Relaxed structures: MgZn3Te4

The amount of Cd in MgZn3Te4 was varied, by putting it in place of one Zn atom (site 1 of 2) in cells of 48, 32 and 16 atoms. In each cell the atoms and the lattice relaxed.

MgZn3Te4 (Amm2), relaxed in HSE06:
{"group": "Amm2", "cell": {"a": 4.396, "b": 8.809, "c": 12.471}, "sites": [["Mg", "2a", 0, 0, 0.2497], ["Te", "2b", 0.5, 0, 0.3817], ["Te", "2b", 0.5, 0, 0.8751], ["Te", "4d", 0, 0.2436, 0.6218], ["Zn", "2a", 0, 0, 0.75], ["Zn", "4e", 0.5, 0.2496, 0]]}

MgZn3Te4 (Amm2), relaxed in HSE12s:
{"group": "Amm2", "cell": {"a": 4.402, "b": 8.812, "c": 12.475}, "sites": [["Mg", "2a", 0, 0, 0.2497], ["Te", "2b", 0.5, 0, 0.3814], ["Te", "2b", 0.5, 0, 0.875], ["Te", "4d", 0, 0.2438, 0.6218], ["Zn", "2a", 0, 0, 0.7501], ["Zn", "4e", 0.5, 0.2496, 0.0001]]}

Cd substituting for Zn (site 1 of 2) in MgZn3Te4 (Amm2), 5.56% Cd, relaxed in HSE06:
48
Lattice="8.815 -4.4138 6.2487 -8.8149 4.422 6.2544 -8.8143 -8.8346 -0.0059" pbc="T T T"
Zn -2.205 -2.202 0.001
Te -8.794 -6.555 1.512
Te -4.398 -6.559 1.513
Te -4.411 -2.263 1.519
Te -0.001 -2.266 1.521
Mg -8.832 -8.822 3.094
Mg -4.388 -8.825 3.093
Zn -8.811 -4.41 3.121
Zn -4.406 -4.412 3.121
Zn -0.018 -4.438 3.095
Mg -4.391 -0.017 3.145
Te 2.201 -4.528 4.61
Te -6.609 -8.713 4.694
Te -11.003 -4.408 4.701
Te -6.609 -4.386 4.682
Te -2.203 -4.418 4.682
Te -2.203 -8.827 4.764
Te -6.613 0.015 4.769
Te -2.19 -0.006 4.788
Zn -2.171 -11.027 6.248
Zn 2.204 -6.666 6.24
Zn -2.205 -6.619 6.244
Zn -11.022 -2.205 6.247
Zn -6.625 -2.192 6.242
Zn -2.232 -2.221 6.248
Zn -11.014 -6.621 6.25
Zn -6.609 -6.574 6.251
Zn -15.411 -2.222 6.251
Cd 2.203 -2.218 6.251
Zn -6.611 2.218 6.254
Te -8.812 -6.678 7.773
Te -4.405 -6.677 7.77
Te 0.001 -6.678 7.763
Te -8.826 -2.159 7.758
Te -4.426 -2.161 7.757
Te -4.406 2.153 7.775
Te -4.296 -10.975 7.851
Te -0.112 -2.144 7.857
Zn -8.834 -8.808 9.403
Zn -4.388 -8.808 9.4
Mg -8.817 -4.414 9.369
Mg -4.406 -4.414 9.367
Mg -0.015 -4.433 9.39
Zn -4.393 -0.015 9.352
Te -6.609 -8.831 10.938
Te -6.61 -4.441 11.012
Te -2.216 -4.408 11.031
Te -2.22 0.022 10.96

Cd substituting for Zn (site 1 of 2) in MgZn3Te4 (Amm2), 5.56% Cd, relaxed in PBEsol:
48
Lattice="8.7114 -4.3666 6.1856 -8.7112 4.3783 6.1935 -8.71 -8.7423 -0.0085" pbc="T T T"
Te -8.687 -6.474 1.489
Te -4.344 -6.478 1.491
Te -4.359 -2.253 1.493
Te 0 -2.257 1.498
Mg -4.336 -8.737 3.056
Zn -8.707 -4.363 3.091
Zn -4.354 -4.365 3.091
Zn -0.019 -4.393 3.064
Mg -4.339 -0.019 3.107
Mg -0.02 0.01 3.065
Te 2.176 -4.486 4.56
Te -2.176 -4.37 4.634
Te -6.532 -4.335 4.635
Te -2.177 -8.732 4.733
Te -6.532 -8.611 4.663
Te -10.873 -4.359 4.654
Te -6.534 0.02 4.738
Te -2.166 -0.004 4.76
Zn -2.142 -10.913 6.183
Zn 2.179 -6.597 6.174
Zn -10.885 -6.545 6.185
Zn -6.531 -6.493 6.191
Zn -2.18 -6.544 6.18
Zn 6.535 -6.542 6.185
Zn -15.227 -2.203 6.191
Zn -10.893 -2.182 6.184
Zn -6.549 -2.167 6.177
Zn -2.208 -2.201 6.183
Cd 2.176 -2.198 6.187
Zn -6.534 2.201 6.192
Te -8.709 -6.617 7.687
Te -4.352 -6.617 7.684
Te 0.002 -6.621 7.673
Te -8.723 -2.122 7.671
Te -4.376 -2.123 7.67
Te -4.355 2.118 7.69
Te -4.239 -10.843 7.766
Te -0.117 -2.105 7.775
Zn -8.73 -8.71 9.311
Zn -4.337 -8.71 9.308
Mg -8.712 -4.365 9.271
Mg -4.351 -4.365 9.268
Mg -0.013 -4.389 9.288
Zn -4.338 -0.014 9.26
Te -6.531 -8.735 10.828
Te -6.53 -4.396 10.919
Te -2.187 -4.357 10.938
Te -2.194 0.027 10.854

Cd substituting for Zn (site 1 of 2) in MgZn3Te4 (Amm2), 5.56% Cd, relaxed in r2SCAN:
48
Lattice="8.7812 -4.3979 6.2278 -8.781 4.4077 6.2345 -8.7805 -8.8045 -0.007" pbc="T T T"
Zn -2.196 -2.194 0.001
Te -8.758 -6.528 1.503
Te -4.38 -6.531 1.504
Te -4.395 -2.259 1.509
Te -0.001 -2.263 1.513
Mg -4.371 -8.795 3.081
Zn -8.777 -4.394 3.109
Zn -4.389 -4.396 3.109
Zn -0.02 -4.424 3.081
Mg -4.374 -0.018 3.135
Mg -0.018 0.013 3.09
Te 2.192 -4.521 4.588
Te -6.584 -8.674 4.683
Te -10.96 -4.391 4.686
Te -6.584 -4.368 4.666
Te -2.194 -4.402 4.666
Te -2.195 -8.795 4.755
Te -6.587 0.017 4.76
Te -2.182 -0.006 4.781
Zn -2.16 -10.987 6.227
Zn -10.972 -6.598 6.229
Zn -2.197 -6.596 6.223
Zn 2.195 -6.647 6.218
Zn -6.584 -6.546 6.232
Zn -15.35 -2.216 6.231
Zn -10.98 -2.196 6.226
Zn -6.602 -2.182 6.22
Zn -2.226 -2.214 6.227
Cd 2.194 -2.213 6.23
Zn -6.586 2.211 6.234
Te -8.778 -6.658 7.744
Te -4.388 -6.657 7.741
Te 0.001 -6.659 7.733
Te -8.793 -2.147 7.727
Te -4.411 -2.149 7.726
Te -4.389 2.141 7.746
Te -4.271 -10.93 7.826
Te -0.12 -2.129 7.833
Mg -8.783 -4.397 9.337
Mg -4.388 -4.398 9.335
Zn -4.374 -0.016 9.319
Zn -8.802 -8.775 9.373
Zn -4.371 -8.774 9.37
Mg -0.015 -4.418 9.358
Te -6.584 -8.8 10.902
Te -2.213 0.025 10.926
Te -6.584 -4.427 10.983
Te -2.207 -4.391 11.002

Cd substituting for Zn (site 1 of 2) in MgZn3Te4 (Amm2), 5.56% Cd, relaxed in HSE12s:
48
Lattice="8.8231 -4.4159 6.2506 -8.823 4.4238 6.256 -8.8226 -8.8388 -0.0057" pbc="T T T"
Te -8.802 -6.561 1.513
Te -4.401 -6.564 1.514
Te -4.416 -2.261 1.52
Te -0.002 -2.265 1.523
Mg -8.84 -8.826 3.097
Mg -4.393 -8.829 3.096
Zn -8.82 -4.413 3.122
Zn -4.41 -4.414 3.121
Zn -0.018 -4.439 3.096
Mg -4.396 -0.017 3.147
Te 2.203 -4.527 4.612
Te -6.615 -8.72 4.695
Te -11.014 -4.41 4.701
Te -6.616 -4.389 4.682
Te -2.205 -4.42 4.682
Te -2.206 -8.831 4.763
Te -6.619 0.014 4.768
Te -2.192 -0.006 4.787
Zn 2.205 -6.667 6.243
Zn -2.208 -6.622 6.247
Zn -11.031 -2.207 6.25
Zn -6.63 -2.194 6.244
Zn -2.174 -11.033 6.25
Zn -11.025 -6.624 6.252
Zn -6.616 -6.578 6.253
Zn 6.615 -6.619 6.252
Zn -15.425 -2.223 6.253
Zn -2.233 -2.223 6.25
Cd 2.206 -2.219 6.253
Zn -6.618 2.219 6.256
Te -8.821 -6.679 7.776
Te -4.41 -6.678 7.773
Te 0 -6.679 7.767
Te -8.833 -2.163 7.762
Te -4.429 -2.164 7.761
Te -4.411 2.156 7.777
Te -4.301 -10.983 7.853
Te -0.109 -2.148 7.858
Zn -8.842 -8.813 9.404
Zn -4.393 -8.813 9.402
Mg -8.825 -4.416 9.373
Mg -4.41 -4.417 9.371
Mg -0.015 -4.435 9.394
Zn -4.397 -0.015 9.355
Te -6.616 -8.835 10.94
Te -6.616 -4.442 11.014
Te -2.218 -4.411 11.032
Te -2.222 0.022 10.961

Cd substituting for Zn (site 1 of 2) in MgZn3Te4 (Amm2), 8.33% Cd, relaxed in HSE06:
32
Lattice="0 -8.8526 -0.0089 8.8284 4.4326 6.2602 -8.8284 4.4326 6.2602" pbc="T T T"
Te 0.002 -6.584 1.485
Te -0.003 -2.272 1.511
Zn -0.015 -4.442 3.09
Mg -0.016 0.009 3.09
Zn -4.394 -4.398 3.158
Mg -4.395 -0.019 3.154
Te 2.207 -4.511 4.606
Te -6.621 -4.417 4.691
Te -2.184 -4.412 4.702
Te 6.598 -4.412 4.702
Te 2.207 0.093 4.694
Te -6.621 0.011 4.772
Te -2.183 0.003 4.787
Te 6.598 0.003 4.787
Zn -6.621 -2.206 6.241
Zn -2.213 -2.207 6.254
Cd 2.207 -2.224 6.267
Zn 6.627 -2.207 6.254
Zn -6.621 2.224 6.253
Zn -2.199 2.223 6.258
Zn 2.207 2.22 6.257
Zn 6.613 2.223 6.258
Te -4.417 -2.151 7.746
Te -4.411 2.16 7.771
Te 0.004 2.166 7.786
Te 4.41 2.166 7.786
Te -0.106 -2.142 7.876
Te 4.52 -2.142 7.876
Zn -4.4 -0.01 9.35
Zn -0.02 0.034 9.419
Mg -4.398 4.441 9.35
Mg -0.019 4.414 9.414

Cd substituting for Zn (site 1 of 2) in MgZn3Te4 (Amm2), 8.33% Cd, relaxed in PBEsol:
32
Lattice="0 -8.764 -0.0127 8.7255 4.391 6.1978 -8.7255 4.391 6.1978" pbc="T T T"
Te 0.002 -6.506 1.458
Te -0.003 -2.264 1.486
Zn -0.016 -4.4 3.056
Zn -4.342 -4.348 3.129
Mg -4.343 -0.021 3.117
Mg -0.018 0.006 3.052
Te 2.181 -4.468 4.553
Te -6.544 -4.367 4.642
Te -2.157 -4.363 4.654
Te 6.519 -4.363 4.654
Te -6.544 0.016 4.74
Te 2.181 0.097 4.661
Te -2.157 0.007 4.756
Te 6.52 0.007 4.756
Zn -6.544 -2.183 6.175
Zn -2.186 -2.185 6.188
Cd 2.181 -2.206 6.205
Zn 6.549 -2.185 6.188
Zn -6.544 2.209 6.189
Zn -2.174 2.208 6.193
Zn 2.181 2.204 6.194
Zn 6.537 2.208 6.193
Te -4.365 -2.115 7.656
Te -4.36 2.127 7.683
Te 0.004 2.135 7.697
Te 4.358 2.135 7.697
Te -0.11 -2.102 7.794
Te 4.473 -2.102 7.794
Mg -4.345 4.397 9.25
Zn -4.347 -0.009 9.254
Zn -0.02 0.043 9.327
Mg -0.02 4.37 9.314

Cd substituting for Zn (site 1 of 2) in MgZn3Te4 (Amm2), 8.33% Cd, relaxed in r2SCAN:
32
Lattice="0 -8.8235 -0.0107 8.7958 4.4193 6.2407 -8.7958 4.4193 6.2407" pbc="T T T"
Te 0.003 -6.559 1.473
Te -0.004 -2.27 1.501
Zn -4.376 -4.379 3.15
Zn -0.016 -4.43 3.075
Mg -4.377 -0.02 3.144
Mg -0.017 0.008 3.078
Te 2.199 -4.502 4.583
Te -6.597 -4.4 4.675
Te -2.173 -4.395 4.687
Te 6.571 -4.395 4.687
Te 2.199 0.098 4.683
Te -6.597 0.013 4.763
Te -2.174 0.004 4.779
Te 6.571 0.004 4.779
Zn -6.597 -2.196 6.219
Zn -2.204 -2.198 6.233
Cd 2.199 -2.22 6.25
Zn 6.602 -2.198 6.233
Zn -6.597 2.218 6.233
Zn -2.19 2.217 6.238
Zn 2.199 2.214 6.236
Zn 6.588 2.217 6.238
Te -4.401 -2.139 7.714
Te -4.394 2.149 7.742
Te 0.005 2.157 7.758
Te 4.393 2.157 7.758
Te -0.113 -2.126 7.854
Te 4.511 -2.126 7.854
Zn -4.382 -0.011 9.316
Mg -4.381 4.427 9.319
Zn -0.022 0.04 9.391
Mg -0.021 4.4 9.385

Cd substituting for Zn (site 1 of 2) in MgZn3Te4 (Amm2), 8.33% Cd, relaxed in HSE12s:
32
Lattice="0 -8.8526 -0.0084 8.8339 4.4323 6.2653 -8.8339 4.4323 6.2653" pbc="T T T"
Te 0.002 -6.587 1.489
Te -0.003 -2.27 1.514
Zn -0.014 -4.442 3.092
Mg -0.016 0.009 3.095
Zn -4.397 -4.399 3.16
Mg -4.398 -0.019 3.157
Te 2.208 -4.509 4.611
Te -6.625 -4.417 4.694
Te -2.185 -4.413 4.705
Te 6.602 -4.413 4.705
Te 2.208 0.092 4.697
Te -6.625 0.01 4.774
Te -2.185 0.003 4.789
Te 6.602 0.003 4.789
Zn -6.625 -2.207 6.247
Zn -2.214 -2.208 6.26
Cd 2.208 -2.223 6.272
Zn 6.631 -2.208 6.26
Zn -6.625 2.223 6.258
Zn -2.2 2.222 6.263
Zn 2.208 2.22 6.263
Zn 6.617 2.222 6.263
Te -4.419 -2.154 7.754
Te -4.413 2.163 7.779
Te 0.004 2.168 7.795
Te 4.413 2.168 7.795
Te -0.103 -2.146 7.882
Te 4.52 -2.146 7.882
Zn -4.403 -0.01 9.358
Zn -0.02 0.033 9.425
Mg -4.401 4.441 9.36
Mg -0.019 4.414 9.423

Cd substituting for Zn (site 1 of 2) in MgZn3Te4 (Amm2), 16.7% Cd, relaxed in HSE06:
16
Lattice="8.8718 0 0 4.4359 -4.4591 -6.2865 -4.4359 4.4336 -6.2686" pbc="T T T"
Mg 4.447 -0.033 -9.422
Mg 8.86 -0.033 -9.422
Te 6.654 -0.014 -7.759
Te 2.218 0.079 -7.829
Zn 6.654 -2.237 -6.285
Cd 11.09 -2.244 -6.284
Zn -2.218 2.212 -6.274
Zn 2.218 2.214 -6.269
Te 4.52 -2.173 -4.69
Te 8.788 -2.173 -4.69
Te 0.001 2.155 -4.747
Te 4.434 2.155 -4.747
Zn 0.005 -0.003 -3.138
Zn 4.431 -0.003 -3.138
Te 6.654 -0.08 -1.625
Te 2.218 0.002 -1.566

Cd substituting for Zn (site 1 of 2) in MgZn3Te4 (Amm2), 16.7% Cd, relaxed in PBEsol:
16
Lattice="8.7706 0 0 4.3853 -4.4201 -6.2258 -4.3853 4.3843 -6.2005" pbc="T T T"
Mg 4.402 -0.048 -9.331
Mg 8.754 -0.048 -9.331
Te 6.578 -0.019 -7.658
Te 2.193 0.082 -7.738
Zn 6.578 -2.225 -6.222
Cd 10.963 -2.227 -6.223
Zn -2.193 2.189 -6.209
Zn 2.193 2.192 -6.202
Te 0.002 2.114 -4.707
Te 4.384 2.114 -4.707
Te 4.472 -2.142 -4.646
Te 8.683 -2.142 -4.646
Zn 0.006 -0.006 -3.103
Zn 4.379 -0.006 -3.103
Te 6.578 -0.081 -1.61
Te 2.193 0.003 -1.548

Cd substituting for Zn (site 1 of 2) in MgZn3Te4 (Amm2), 16.7% Cd, relaxed in r2SCAN:
16
Lattice="8.8424 0 0 4.4212 -4.4487 -6.2683 -4.4212 4.4185 -6.2469" pbc="T T T"
Mg 4.433 -0.039 -9.393
Mg 8.83 -0.039 -9.393
Te 2.211 0.083 -7.8
Te 6.632 -0.016 -7.727
Zn 6.632 -2.233 -6.266
Cd 11.053 -2.242 -6.266
Zn -2.211 2.203 -6.254
Zn 2.211 2.205 -6.248
Te 4.51 -2.163 -4.675
Te 8.753 -2.163 -4.675
Te 0.001 2.142 -4.735
Te 4.42 2.142 -4.735
Zn 0.005 -0.004 -3.129
Zn 4.416 -0.004 -3.129
Te 6.632 -0.085 -1.623
Te 2.211 0.002 -1.561

Cd substituting for Zn (site 1 of 2) in MgZn3Te4 (Amm2), 16.7% Cd, relaxed in HSE12s:
16
Lattice="8.8766 0 0 4.4383 -4.4598 -6.2886 -4.4383 4.4358 -6.2717" pbc="T T T"
Mg 4.449 -0.032 -9.426
Mg 8.865 -0.032 -9.426
Te 6.657 -0.014 -7.766
Te 2.219 0.079 -7.834
Zn 6.657 -2.238 -6.287
Cd 11.096 -2.242 -6.286
Zn -2.219 2.212 -6.277
Zn 2.219 2.215 -6.272
Te 4.521 -2.175 -4.692
Te 8.794 -2.175 -4.692
Te 0.001 2.158 -4.748
Te 4.437 2.158 -4.748
Zn 0.004 -0.003 -3.139
Zn 4.434 -0.003 -3.139
Te 6.657 -0.077 -1.624
Te 2.219 0.001 -1.567
